Relaxed structures from a DFT study of Zn on Hf's site in HfSiO4 (I41/amd)

They can include metastable forms and reference structures, such as a clean host or a free molecule. Learned potentials proposed many of the starting structures, and made any amorphous part.

A periodic cell (Hf15O64Si16Zn, charge +2), relaxed in HSE06:
96
Lattice="6.5812 -6.5812 5.9708 6.5812 6.5812 5.9708 -6.5812 -6.5812 5.9708" pbc="T T T"
O -1.203 -1.683 2.635
O 1.202 -1.683 2.635
Si 0 -1.627 3.72
Hf 3.27 1.638 3.741
O 3.304 -2.865 4.152
O 3.323 -0.447 4.166
O 0 -2.968 4.622
O 0 -0.469 4.83
Si 3.309 -1.664 5.25
Hf 0 -4.964 5.332
O -4.501 -4.974 5.647
O 4.501 -4.974 5.647
O 2.106 1.653 5.649
O -2.076 -4.948 5.667
O 2.076 -4.949 5.667
O 4.561 1.644 5.66
O 2.048 -1.674 6.284
O 4.479 -1.665 6.36
Si -3.298 -4.948 6.734
Si 3.297 -4.948 6.734
Hf 0.001 -1.603 6.725
Si 3.321 1.646 6.724
Hf 6.581 5.014 6.695
Zn 6.582 -2.018 6.864
O 0 -3.692 7.099
O 6.581 2.813 7.108
O 6.581 -6.205 7.182
O 0 -6.13 7.196
O 6.581 -3.858 7.153
O -3.293 -6.156 7.819
O 3.293 -6.156 7.819
O -3.312 -3.739 7.811
O 3.311 -3.74 7.811
O 3.287 0.439 7.801
O 3.32 2.862 7.797
Hf -3.302 -8.233 8.22
Hf 3.301 -8.233 8.22
Si 0 -4.872 8.204
Hf 3.28 -1.647 8.169
Si 6.581 -5.001 8.261
O -1.213 -8.23 8.645
O 1.213 -8.229 8.646
O -1.21 -1.59 8.612
O 1.211 -1.59 8.612
Si 6.581 2.226 8.559
O 5.382 -1.573 8.721
O 7.782 -1.573 8.725
O 5.376 -4.979 9.336
O 7.786 -4.979 9.336
O -1.209 -4.828 9.279
O 1.208 -4.829 9.279
O 5.339 1.631 9.288
O 7.823 1.63 9.288
Si -0.001 -8.393 9.661
Hf 3.311 -4.943 9.712
Si 0.001 -1.531 9.672
Hf 3.244 1.64 9.717
Hf 9.918 1.641 9.717
Si 6.58 -1.614 9.795
O 3.277 -9.446 10.123
O 3.258 -7.028 10.137
O 3.307 -2.859 10.115
O 9.856 -2.859 10.115
O 3.329 -0.444 10.111
O 9.834 -0.444 10.111
O -0.003 -6.863 10.6
O 0 -9.454 10.798
O 6.581 -2.854 10.813
O 0 -2.735 10.767
O 0 -0.369 10.782
O 6.581 -0.417 10.861
Hf 0 -4.677 11.073
Hf 0 -11.501 11.235
Si 3.272 -8.245 11.221
Hf 6.581 -4.94 11.227
Si 3.304 -1.651 11.197
Si 9.859 -1.652 11.197
O 2.02 -4.938 11.631
O 4.475 -4.928 11.62
O 0 -6.792 11.906
O 4.533 -8.256 12.255
O 2.102 -8.246 12.331
O 2.073 -1.644 12.256
O 4.506 -1.644 12.291
O 8.656 -1.644 12.29
O 11.09 -1.645 12.256
Si 3.26 -4.935 12.695
Hf 6.581 -1.647 12.71
O 6.581 -6.127 13.103
O 6.581 -3.709 13.125
O 3.294 -6.142 13.772
O 3.261 -3.72 13.768
Hf 3.303 -8.229 14.14
Si 6.581 -4.926 14.192
O 5.373 -4.92 15.263
O 7.789 -4.921 15.263

A periodic cell (Hf15O64Si16Zn, charge -1, net moment 1 μB), relaxed in HSE06:
96
Lattice="6.5812 -6.5812 5.9708 6.5812 6.5812 5.9708 -6.5812 -6.5812 5.9708" pbc="T T T"
O -1.224 -1.644 2.66
O 1.211 -1.644 2.655
Si -0.004 -1.644 3.723
Hf 3.295 1.642 3.728
O 3.296 -2.852 4.141
O 3.296 -0.433 4.141
O 0.001 -2.855 4.8
O 0.001 -0.434 4.799
Hf 0.001 -4.923 5.225
Si 3.312 -1.643 5.23
O 4.492 -4.951 5.631
O -4.488 -4.949 5.634
O -2.071 -4.93 5.643
O 2.076 -4.935 5.644
O 2.076 1.649 5.644
O 4.491 1.669 5.63
O 2.067 -1.642 6.277
O 4.481 -1.642 6.329
Zn 6.531 -1.647 6.536
Si -3.287 -4.935 6.715
Si 3.293 -4.938 6.717
Hf 0.02 -1.644 6.711
Si 3.292 1.653 6.717
Hf 6.579 4.937 6.707
O 0 -6.135 7.146
O 0.003 -3.715 7.125
O 6.595 -3.723 7.102
O 6.597 0.432 7.104
O 6.579 -6.157 7.152
O 6.579 2.867 7.153
O 3.295 -6.151 7.795
O -3.293 -6.147 7.791
O -3.273 -3.728 7.795
O 3.29 -3.73 7.793
O 3.29 0.445 7.792
O 3.294 2.866 7.795
Hf -3.291 -8.225 8.205
Hf 3.281 -8.224 8.221
Si 0.001 -4.919 8.217
Si 6.583 -4.903 8.191
Hf 3.327 -1.643 8.175
Si 6.584 1.614 8.192
O -1.219 -8.225 8.594
O 1.21 -8.225 8.595
O -1.189 -1.645 8.623
O 1.229 -1.643 8.617
O 5.351 -1.641 8.71
O 7.879 -1.669 8.859
O -1.222 -4.897 9.274
O 1.224 -4.902 9.274
O 5.375 -4.92 9.289
O 7.791 -4.918 9.29
O 5.375 1.633 9.289
O 7.792 1.628 9.291
Si -0.005 -8.225 9.685
Hf 3.288 -4.931 9.703
Si 0.028 -1.644 9.709
Hf 3.288 1.646 9.704
Hf 9.878 1.652 9.699
Si 6.498 -1.645 9.78
O 3.26 -9.432 10.135
O 3.26 -7.016 10.134
O 3.291 -2.858 10.119
O 9.852 -2.847 10.107
O 3.29 -0.427 10.118
O 9.868 -0.432 10.109
O -0.002 -9.494 10.653
O -0.003 -6.955 10.652
O 0.011 -2.858 10.782
O 6.567 -2.862 10.826
O 0.011 -0.43 10.782
O 6.567 -0.426 10.825
Hf 0.005 -11.47 11.216
Si 3.241 -8.224 11.228
Hf 0.005 -4.981 11.217
Hf 6.582 -4.948 11.196
Si 3.285 -1.643 11.187
Si 9.867 -1.638 11.192
O 2.093 -4.919 11.605
O 4.51 -4.938 11.614
O 4.513 -8.224 12.258
O 2.08 -1.643 12.272
O 4.5 -1.643 12.261
O 8.657 -1.64 12.266
O 11.08 -1.645 12.263
O 2.088 -8.224 12.362
Si 3.294 -4.932 12.686
Hf 6.578 -1.643 12.723
O 6.584 -6.153 13.096
O 6.583 -3.733 13.116
O 3.306 -6.14 13.765
O 3.288 -3.72 13.761
Hf 3.353 -8.223 14.137
Si 6.583 -4.948 14.187
O 5.36 -4.969 15.244
O 7.805 -4.965 15.245

A periodic cell (Hf15O64Si16Zn, charge +1, net moment 1 μB), relaxed in DD-RSH-CAM:
96
Lattice="6.5812 -6.5812 5.9708 6.5812 6.5812 5.9708 -6.5812 -6.5812 5.9708" pbc="T T T"
O -1.213 -1.5 2.596
O 1.215 -1.5 2.596
Si 0.001 -1.569 3.636
Hf 3.28 1.643 3.74
O 0 -3.135 4.096
O 3.241 -2.852 4.137
O 3.309 -0.445 4.17
O 0.002 -0.582 4.876
Si 3.259 -1.665 5.246
Hf 0.001 -5.099 5.304
O -4.481 -4.942 5.651
O -2.066 -4.942 5.675
O 2.067 -4.942 5.675
O 4.483 -4.941 5.653
O 2.12 1.645 5.655
O 4.572 1.635 5.676
O 2 -1.702 6.268
O 4.423 -1.66 6.342
Si -3.287 -4.936 6.735
Si 3.288 -4.935 6.735
Si 3.331 1.642 6.731
Hf 6.58 5.043 6.695
Hf 0 -1.559 6.836
O 0.002 -3.699 7.041
Zn 6.545 -1.991 6.973
O 6.583 -6.157 7.145
O 0 -6.131 7.194
O 6.585 -3.849 7.163
O 6.582 2.88 7.226
O -3.268 -6.14 7.813
O 3.269 -6.14 7.813
O -3.303 -3.746 7.823
O 3.303 -3.745 7.823
O 3.264 0.439 7.798
O 3.341 2.855 7.795
Hf -3.295 -8.222 8.212
Hf 3.296 -8.222 8.212
Si 0 -4.853 8.183
Hf 3.347 -1.646 8.201
Si 6.583 -4.994 8.257
O -1.209 -8.238 8.647
O -1.211 -1.586 8.648
O 1.209 -8.236 8.651
O 1.206 -1.587 8.65
O 5.339 -1.649 8.73
O 7.815 -1.647 8.724
Si 6.582 2.347 8.728
O 5.386 -5.006 9.339
O 7.778 -5.008 9.34
O -1.189 -4.808 9.277
O 1.189 -4.812 9.278
O 5.349 1.511 9.282
O 7.815 1.512 9.283
Si -0.001 -8.387 9.663
Hf 3.304 -4.939 9.711
Si 6.581 -1.668 9.726
Si -0.004 -1.521 9.7
Hf 3.284 1.626 9.717
Hf 9.881 1.624 9.717
O 3.344 -9.434 10.104
O 3.277 -7.026 10.138
O 3.275 -2.871 10.146
O 9.884 -2.872 10.146
O 3.289 -0.44 10.139
O 9.87 -0.44 10.139
O -0.014 -6.861 10.596
O -0.003 -9.43 10.806
O 6.582 -2.883 10.81
O -0.002 -2.72 10.793
O -0.002 -0.356 10.791
O 6.581 -0.498 10.862
Hf 0.001 -4.654 11.111
Hf 0.001 -11.464 11.245
Si 3.325 -8.246 11.214
Hf 6.582 -4.932 11.224
Si 3.296 -1.652 11.199
Si 9.865 -1.652 11.198
O 2.013 -4.942 11.644
O 4.464 -4.935 11.626
O 0.016 -6.815 11.882
O 4.587 -8.286 12.233
O 2.163 -8.241 12.309
O 4.496 -1.653 12.289
O 8.666 -1.652 12.29
O 2.081 -1.644 12.262
O 11.08 -1.644 12.261
Si 3.252 -4.938 12.701
Hf 6.581 -1.673 12.695
O 6.583 -6.096 13.124
O 6.583 -3.715 13.123
O 3.318 -6.141 13.767
O 3.241 -3.726 13.767
Hf 3.222 -8.228 14.166
Si 6.582 -4.902 14.214
O 5.373 -4.896 15.268
O 7.791 -4.896 15.269

A periodic cell (Hf15O64Si16Zn), relaxed in DD-RSH-CAM:
96
Lattice="6.5812 -6.5812 5.9708 6.5812 6.5812 5.9708 -6.5812 -6.5812 5.9708" pbc="T T T"
O -1.194 -1.674 2.661
O 1.218 -1.649 2.701
Si -0.011 -1.656 3.749
Hf 3.293 1.63 3.751
O 3.311 -2.837 4.146
O 3.291 -0.439 4.161
O -0.053 -2.844 4.848
O -0.06 -0.463 4.837
Hf -0.002 -4.949 5.221
Si 3.301 -1.645 5.241
O 2.078 -4.883 5.636
O 4.486 -4.926 5.629
O 4.505 1.633 5.639
O -4.485 -4.915 5.651
O -2.083 -4.906 5.655
O 2.095 1.635 5.653
O 2.055 -1.656 6.282
O 4.458 -1.618 6.337
Si -3.288 -4.909 6.733
Si 3.289 -4.908 6.704
Hf 0.059 -1.659 6.723
Si 3.306 1.635 6.722
Hf 6.618 4.949 6.74
Zn 6.355 -1.744 6.971
O 0.039 -6.142 7.132
O 6.594 -3.765 7.109
O 6.548 0.478 7.066
O 6.6 2.871 7.146
O 6.589 -6.168 7.173
O -0.036 -3.731 7.167
O 3.291 -6.126 7.748
O -3.274 -6.127 7.803
O -3.306 -3.722 7.836
O 3.296 -3.714 7.797
O 3.287 0.44 7.806
O 3.326 2.848 7.782
Hf 3.328 -8.22 8.146
Hf -3.274 -8.213 8.236
Si 0.017 -4.954 8.226
Si 6.595 -4.924 8.21
Hf 3.338 -1.627 8.227
Si 6.57 1.62 8.193
O 1.242 -8.347 8.524
O 1.228 -1.652 8.621
O -1.171 -1.647 8.608
O -1.163 -8.12 8.67
O 7.869 -1.659 8.678
O 5.342 -1.651 8.771
O -1.163 -5.035 9.336
O 7.791 -4.953 9.306
O 1.228 -4.915 9.288
O 5.391 -4.916 9.296
O 5.372 1.64 9.289
O 7.772 1.645 9.283
Si 0.085 -8.414 9.626
Hf 3.31 -4.887 9.679
Si 6.633 -1.651 9.712
Si 0.031 -1.648 9.703
Hf 3.277 1.647 9.704
Hf 9.873 1.664 9.705
O 3.323 -6.975 10.001
O 3.179 -9.399 10.085
O 9.954 -2.857 10.161
O 3.286 -2.835 10.151
O 3.284 -0.421 10.153
O 9.928 -0.431 10.156
O -0.07 -9.609 10.601
O 0.585 -7.183 10.716
O 0.02 -2.858 10.78
O 6.633 -2.852 10.806
O 0.025 -0.461 10.791
O 6.631 -0.445 10.796
Si 3.075 -8.134 11.052
Hf -0.007 -11.526 11.22
Hf 6.583 -4.938 11.203
Si 3.31 -1.629 11.219
Si 9.924 -1.642 11.215
Hf 0.03 -4.885 11.254
O 1.485 -7.82 11.619
O 4.502 -4.957 11.626
O 2.106 -4.918 11.616
O 3.993 -8.21 12.335
O 2.112 -1.637 12.307
O 4.519 -1.636 12.292
O 8.707 -1.643 12.251
O 11.121 -1.641 12.284
Si 3.3 -4.94 12.704
Hf 6.611 -1.651 12.661
O 6.582 -6.171 13.092
O 6.552 -3.754 13.121
O 3.237 -6.137 13.79
O 3.317 -3.723 13.772
Si 6.573 -4.976 14.184
Hf 3.316 -8.213 14.326
O 5.352 -5.032 15.226
O 7.795 -4.993 15.235

A periodic cell (Hf15O64Si16Zn, charge -1, net moment 1 μB), relaxed in DD-RSH-CAM:
96
Lattice="6.5812 -6.5812 5.9708 6.5812 6.5812 5.9708 -6.5812 -6.5812 5.9708" pbc="T T T"
O -1.218 -1.644 2.662
O 1.202 -1.644 2.655
Si -0.005 -1.644 3.723
Hf 3.297 1.644 3.729
O 3.289 -2.846 4.138
O 3.288 -0.44 4.138
O 0.001 -2.848 4.798
O 0.001 -0.44 4.798
Hf 0 -4.922 5.228
Si 3.298 -1.643 5.223
O -4.481 -4.945 5.636
O -2.077 -4.928 5.645
O 2.083 -4.937 5.646
O 4.486 -4.949 5.633
O 2.083 1.65 5.646
O 4.486 1.663 5.633
O 2.064 -1.643 6.272
O 4.456 -1.643 6.319
Zn 6.504 -1.645 6.515
Si -3.285 -4.934 6.715
Si 3.292 -4.939 6.717
Hf 0.024 -1.644 6.712
Si 3.292 1.652 6.717
Hf 6.579 4.937 6.706
O 0.002 -6.129 7.149
O 0.004 -3.721 7.129
O 6.598 -3.739 7.106
O 6.6 0.449 7.108
O 6.579 -6.154 7.156
O 6.579 2.865 7.155
O -3.293 -6.139 7.789
O 3.294 -6.145 7.793
O -3.268 -3.734 7.794
O 3.289 -3.736 7.791
O 3.289 0.45 7.791
O 3.294 2.859 7.793
Hf -3.295 -8.225 8.202
Hf 3.283 -8.225 8.219
Si 0.003 -4.92 8.218
Si 6.583 -4.91 8.195
Hf 3.333 -1.643 8.174
Si 6.584 1.622 8.195
O -1.213 -8.225 8.594
O 1.203 -8.225 8.594
O -1.174 -1.644 8.623
O 1.228 -1.643 8.617
O 5.359 -1.643 8.693
O 7.873 -1.652 8.884
O -1.214 -4.902 9.273
O 1.219 -4.907 9.274
O 5.382 -4.925 9.289
O 7.785 -4.919 9.29
O 5.382 1.638 9.289
O 7.785 1.631 9.291
Si -0.005 -8.225 9.682
Hf 3.29 -4.929 9.703
Si 0.036 -1.644 9.708
Hf 3.29 1.643 9.704
Hf 9.878 1.65 9.7
Si 6.461 -1.644 9.793
O 3.262 -9.426 10.137
O 3.262 -7.023 10.137
O 3.294 -2.852 10.122
O 9.86 -2.841 10.105
O 3.293 -0.434 10.122
O 9.866 -0.444 10.106
O -0.004 -9.485 10.653
O -0.004 -6.965 10.653
O 0.015 -2.85 10.779
O 6.552 -2.856 10.827
O 0.015 -0.437 10.779
O 6.55 -0.431 10.827
Hf 0.005 -11.467 11.218
Si 3.247 -8.224 11.228
Hf 0.005 -4.984 11.219
Hf 6.581 -4.948 11.198
Si 3.285 -1.643 11.188
Si 9.871 -1.642 11.19
O 2.101 -4.924 11.607
O 4.504 -4.94 11.616
O 4.516 -8.224 12.254
O 2.087 -1.643 12.27
O 4.49 -1.643 12.263
O 8.664 -1.642 12.26
O 11.074 -1.644 12.261
O 2.108 -8.224 12.367
Si 3.296 -4.934 12.686
Hf 6.575 -1.643 12.724
O 6.586 -6.147 13.1
O 6.584 -3.739 13.119
O 3.313 -6.135 13.764
O 3.288 -3.729 13.759
Hf 3.379 -8.224 14.128
Si 6.584 -4.947 14.188
O 5.367 -4.965 15.243
O 7.8 -4.961 15.245

A periodic cell (Hf15O64Si16Zn, charge -2), relaxed in DD-RSH-CAM:
96
Lattice="6.5812 -6.5812 5.9708 6.5812 6.5812 5.9708 -6.5812 -6.5812 5.9708" pbc="T T T"
O -1.21 -1.646 2.664
O 1.211 -1.646 2.665
Si 0 -1.646 3.731
Hf 3.297 1.65 3.731
O 3.3 -2.85 4.145
O 3.3 -0.443 4.145
O 0 -2.857 4.798
O 0 -0.436 4.798
Hf 0 -4.944 5.22
Si 3.309 -1.646 5.238
O -4.486 -4.941 5.636
O -2.082 -4.934 5.647
O 2.082 -4.934 5.646
O 4.486 -4.941 5.636
O 2.082 1.641 5.646
O 4.486 1.648 5.636
O 2.064 -1.646 6.275
O 4.472 -1.646 6.332
Si -3.291 -4.936 6.717
Si 3.291 -4.936 6.716
Hf 0 -1.646 6.725
Zn 6.582 -1.644 6.715
Si 3.291 1.644 6.716
Hf 6.582 4.935 6.708
O 0.001 -6.134 7.142
O 6.582 -3.755 7.101
O 0.001 -3.732 7.125
O 6.582 0.463 7.101
O 6.581 -6.163 7.158
O 6.582 2.871 7.158
O -3.294 -6.145 7.787
O 3.294 -6.145 7.787
O -3.286 -3.741 7.797
O 3.287 -3.742 7.797
O 3.287 0.449 7.797
O 3.293 2.853 7.787
Hf -3.283 -8.227 8.212
Hf 3.284 -8.228 8.213
Si 0 -4.927 8.214
Si 6.582 -4.919 8.194
Hf 3.353 -1.646 8.189
Si 6.582 1.627 8.195
O -1.207 -8.227 8.589
O 1.208 -8.227 8.589
O -1.207 -1.646 8.622
O 1.207 -1.646 8.622
O 5.309 -1.647 8.767
O 7.853 -1.646 8.767
O -1.217 -4.91 9.268
O 1.218 -4.91 9.268
O 5.378 -4.927 9.287
O 7.785 -4.927 9.287
O 5.378 1.636 9.287
O 7.785 1.636 9.287
Si 0 -8.228 9.687
Hf 3.286 -4.931 9.702
Si 0 -1.646 9.702
Si 6.581 -1.646 9.716
Hf 3.286 1.639 9.702
Hf 9.877 1.639 9.701
O 3.282 -9.431 10.116
O 3.282 -7.024 10.116
O 3.263 -2.864 10.136
O 9.9 -2.864 10.136
O 3.263 -0.429 10.136
O 9.9 -0.429 10.136
O 0 -9.501 10.634
O 0 -6.957 10.638
O 0 -2.854 10.781
O 6.582 -2.854 10.815
O 0 -0.439 10.782
O 6.582 -0.439 10.815
Hf 0 -11.456 11.215
Si 3.273 -8.227 11.209
Hf 0 -4.999 11.215
Hf 6.581 -4.93 11.191
Si 3.281 -1.646 11.189
Si 9.882 -1.646 11.19
O 2.096 -4.933 11.607
O 4.5 -4.94 11.617
O 4.517 -8.227 12.245
O 2.109 -8.227 12.302
O 2.086 -1.646 12.278
O 4.489 -1.646 12.261
O 8.675 -1.646 12.261
O 11.077 -1.646 12.279
Si 3.29 -4.937 12.687
Hf 6.581 -1.646 12.687
O 6.582 -6.141 13.095
O 6.582 -3.739 13.114
O 3.295 -6.132 13.768
O 3.288 -3.728 13.757
Hf 3.229 -8.227 14.159
Si 6.582 -4.947 14.185
O 5.364 -4.965 15.238
O 7.799 -4.965 15.238

A periodic cell (Hf15O64Si16Zn, charge -1, net moment 1 μB), relaxed in DD-RSH-CAM:
96
Lattice="6.5812 -6.5812 5.9708 6.5812 6.5812 5.9708 -6.5812 -6.5812 5.9708" pbc="T T T"
O -1.207 -1.641 2.663
O 1.204 -1.642 2.663
Si -0.002 -1.65 3.738
Hf 3.292 1.645 3.735
O 3.299 -2.846 4.144
O 3.303 -0.443 4.144
O -0.002 -2.864 4.797
O -0.002 -0.444 4.807
Hf 0.003 -4.944 5.213
Si 3.31 -1.645 5.24
O -4.484 -4.937 5.642
O -2.076 -4.936 5.639
O 2.082 -4.931 5.639
O 4.491 -4.938 5.639
O 2.087 1.645 5.643
O 4.494 1.672 5.64
O 2.065 -1.65 6.277
O 4.48 -1.635 6.33
Si -3.281 -4.935 6.715
Si 3.289 -4.933 6.714
Hf -0.002 -1.649 6.725
Si 3.293 1.651 6.717
Hf 6.58 4.968 6.725
Zn 6.569 -1.724 6.895
O 6.587 0.467 7.035
O 0.013 -6.145 7.144
O 6.584 -3.769 7.117
O -0.006 -3.736 7.142
O 6.584 2.872 7.147
O 6.584 -6.159 7.158
O -3.287 -6.144 7.786
O 3.291 -6.144 7.784
O -3.269 -3.742 7.801
O 3.284 -3.74 7.798
O 3.28 0.455 7.795
O 3.298 2.86 7.786
Hf -3.306 -8.226 8.208
Hf 3.3 -8.225 8.209
Si 0.014 -4.94 8.214
Si 6.585 -4.929 8.21
Hf 3.34 -1.639 8.182
Si 6.584 1.603 8.176
O -1.215 -8.256 8.57
O 1.211 -8.258 8.577
O -1.208 -1.633 8.625
O 1.206 -1.633 8.624
O 5.32 -1.646 8.751
O 7.844 -1.65 8.751
O -1.185 -4.973 9.304
O 1.215 -4.916 9.291
O 5.381 -4.937 9.295
O 7.789 -4.938 9.294
O 5.382 1.616 9.266
O 7.785 1.617 9.267
Si -0.006 -8.351 9.606
Hf 3.293 -4.931 9.701
Si -0.001 -1.608 9.695
Si 6.582 -1.65 9.717
Hf 3.29 1.644 9.699
Hf 9.878 1.644 9.7
O 3.284 -9.427 10.115
O 3.27 -7.022 10.112
O 3.261 -2.859 10.129
O 9.907 -2.861 10.128
O 3.262 -0.426 10.127
O 9.901 -0.428 10.127
O -0.097 -6.935 10.509
O 0.012 -9.442 10.716
O 6.582 -2.857 10.808
O -0.004 -2.815 10.784
O 0.001 -0.414 10.784
O 6.583 -0.444 10.809
Hf 0.004 -11.467 11.228
Si 3.266 -8.223 11.208
Hf 6.583 -4.941 11.201
Hf 0.006 -4.848 11.238
Si 3.277 -1.641 11.183
Si 9.887 -1.644 11.183
O 2.09 -4.919 11.611
O 4.498 -4.936 11.614
O 4.507 -8.229 12.249
O 2.088 -8.203 12.289
O 2.079 -1.642 12.274
O 4.485 -1.642 12.253
O 8.679 -1.647 12.253
O 11.084 -1.641 12.274
Si 3.293 -4.932 12.688
Hf 6.583 -1.647 12.65
O 6.582 -6.141 13.105
O 6.584 -3.736 13.111
O 3.305 -6.126 13.768
O 3.284 -3.722 13.755
Hf 3.238 -8.219 14.151
Si 6.584 -4.942 14.186
O 5.374 -4.93 15.251
O 7.794 -4.934 15.251

A periodic cell (Hf15O64Si16Zn, charge +2, net moment 2 μB), relaxed in DD-RSH-CAM:
96
Lattice="6.5812 -6.5812 5.9708 6.5812 6.5812 5.9708 -6.5812 -6.5812 5.9708" pbc="T T T"
O -1.222 -1.503 2.589
O 1.204 -1.501 2.588
Si -0.009 -1.564 3.629
Hf 3.29 1.637 3.739
O 0 -3.124 4.106
O 3.219 -2.858 4.127
O 3.271 -0.446 4.155
O -0.006 -0.574 4.87
Si 3.198 -1.664 5.215
Hf 0.007 -5.062 5.318
O -4.467 -4.956 5.645
O -2.054 -4.934 5.676
O 2.079 -4.944 5.674
O 4.5 -4.937 5.654
O 2.128 1.648 5.657
O 4.581 1.615 5.682
O 1.967 -1.714 6.259
O 4.341 -1.636 6.329
Si -3.276 -4.939 6.733
Si 3.299 -4.937 6.734
Si 3.337 1.638 6.734
Hf 6.573 5.039 6.697
Zn 6.157 -2.104 6.768
Hf 0.003 -1.552 6.828
O 6.585 -6.15 7.137
O 0.003 -3.692 7.055
O 0.018 -6.123 7.202
O 6.686 -3.83 7.182
O 6.586 2.878 7.227
O -3.261 -6.143 7.809
O 3.27 -6.137 7.818
O -3.286 -3.746 7.821
O 3.326 -3.734 7.812
O 3.258 0.433 7.803
O 3.351 2.853 7.799
Hf -3.309 -8.222 8.2
Hf 3.294 -8.223 8.216
Si 0.013 -4.851 8.198
Hf 3.292 -1.642 8.221
Si 6.605 -4.995 8.258
O 5.406 -1.653 8.648
O 1.205 -8.251 8.655
O -1.215 -8.218 8.655
O -1.188 -1.585 8.65
O 1.215 -1.593 8.656
Si 6.586 2.345 8.729
O 7.874 -1.466 8.879
O 5.399 -4.997 9.327
O -1.178 -4.823 9.29
O 1.208 -4.795 9.284
O 5.354 1.508 9.282
O 7.82 1.514 9.286
O 7.79 -5.014 9.35
Si -0.006 -8.375 9.665
Hf 3.316 -4.945 9.712
Si 0.013 -1.535 9.712
Hf 3.295 1.635 9.72
Hf 9.885 1.629 9.708
Si 6.488 -1.648 9.79
O 3.33 -9.431 10.118
O 3.269 -7.027 10.149
O 3.303 -2.861 10.13
O 9.883 -2.878 10.13
O 9.798 -0.47 10.107
O 3.322 -0.45 10.127
O 0.048 -6.865 10.615
O -0.047 -9.43 10.805
O 6.565 -2.883 10.801
O -0.003 -2.731 10.797
O 0.006 -0.365 10.789
O 6.53 -0.481 10.884
Hf 0.017 -4.667 11.125
Hf 0.031 -11.493 11.237
Si 3.315 -8.244 11.225
Hf 6.591 -4.945 11.225
Si 3.3 -1.654 11.2
Si 9.846 -1.67 11.194
O 2.031 -4.939 11.648
O 4.479 -4.935 11.619
O 0.054 -6.853 11.902
O 4.597 -8.29 12.235
O 11.068 -1.63 12.247
O 4.496 -1.659 12.293
O 8.65 -1.663 12.287
O 2.08 -1.644 12.252
O 2.194 -8.238 12.366
Si 3.272 -4.939 12.701
Hf 6.576 -1.668 12.726
O 6.593 -6.1 13.126
O 6.58 -3.713 13.124
O 3.355 -6.143 13.767
O 3.253 -3.728 13.768
Hf 3.35 -8.237 14.123
Si 6.586 -4.901 14.213
O 5.38 -4.908 15.272
O 7.793 -4.89 15.274

A periodic cell (Hf15O64Si16Zn, charge +2, net moment 2 μB), relaxed in HSE06:
96
Lattice="6.5812 -6.5812 5.9708 6.5812 6.5812 5.9708 -6.5812 -6.5812 5.9708" pbc="T T T"
O -1.233 -1.498 2.591
O 1.21 -1.498 2.592
Si -0.012 -1.568 3.635
Hf 3.293 1.626 3.741
O -0.008 -3.144 4.109
O 3.221 -2.865 4.128
O 3.28 -0.444 4.158
O -0.01 -0.572 4.879
Si 3.209 -1.665 5.224
Hf 0.008 -5.061 5.308
O -4.472 -4.962 5.639
O 4.501 -4.948 5.648
O -2.049 -4.931 5.661
O 2.071 -4.938 5.662
O 2.117 1.648 5.658
O 4.585 1.605 5.68
O 1.969 -1.721 6.267
O 4.371 -1.636 6.332
Si -3.275 -4.942 6.727
Si 3.295 -4.939 6.731
Si 3.335 1.632 6.734
Hf 6.571 5.043 6.696
Zn 6.212 -2.058 6.803
Hf -0.003 -1.555 6.824
O 0 -3.684 7.045
O 6.581 -6.144 7.128
O 0.018 -6.13 7.199
O 6.702 -3.809 7.185
O 6.584 2.882 7.209
O -3.253 -6.153 7.806
O 3.26 -6.148 7.816
O -3.288 -3.745 7.819
O 3.327 -3.729 7.811
O 3.243 0.422 7.804
O 3.356 2.858 7.797
Hf -3.309 -8.223 8.206
Hf 3.288 -8.225 8.219
Si 0.014 -4.848 8.194
Hf 3.299 -1.645 8.217
Si 6.607 -4.987 8.257
O -1.202 -1.585 8.65
O -1.225 -8.205 8.663
O 1.209 -8.24 8.661
O 1.216 -1.597 8.652
O 5.406 -1.635 8.659
Si 6.582 2.33 8.712
O 7.908 -1.443 8.878
O 5.391 -4.996 9.326
O -1.185 -4.822 9.289
O 1.216 -4.788 9.283
O 5.346 1.48 9.257
O 7.828 1.496 9.262
O 7.798 -5.024 9.351
Si -0.008 -8.37 9.674
Hf 3.313 -4.946 9.71
Si 0.007 -1.532 9.712
Hf 3.291 1.632 9.711
Hf 9.883 1.642 9.704
Si 6.528 -1.639 9.778
O 3.323 -9.44 10.113
O 3.254 -7.022 10.149
O 3.305 -2.869 10.126
O 9.884 -2.896 10.127
O 9.769 -0.475 10.11
O 3.317 -0.446 10.125
O 0.057 -6.852 10.635
O -0.046 -9.429 10.817
O 6.581 -2.887 10.795
O -0.005 -2.731 10.803
O 0.002 -0.352 10.79
O 6.537 -0.472 10.891
Hf 0.017 -4.669 11.133
Hf 0.028 -11.48 11.241
Si 3.298 -8.249 11.226
Hf 6.594 -4.945 11.223
Si 3.3 -1.657 11.201
Si 9.836 -1.693 11.201
O 2.031 -4.939 11.643
O 4.49 -4.936 11.616
O 0.076 -6.826 11.938
O 4.587 -8.299 12.236
O 11.071 -1.63 12.243
O 4.5 -1.662 12.298
O 8.639 -1.675 12.295
O 2.072 -1.647 12.257
O 2.154 -8.245 12.361
Si 3.277 -4.943 12.699
Hf 6.571 -1.663 12.725
O 6.592 -6.106 13.127
O 6.576 -3.704 13.121
O 3.364 -6.152 13.77
O 3.253 -3.724 13.77
Hf 3.333 -8.245 14.121
Si 6.584 -4.898 14.213
O 5.37 -4.904 15.275
O 7.797 -4.884 15.277
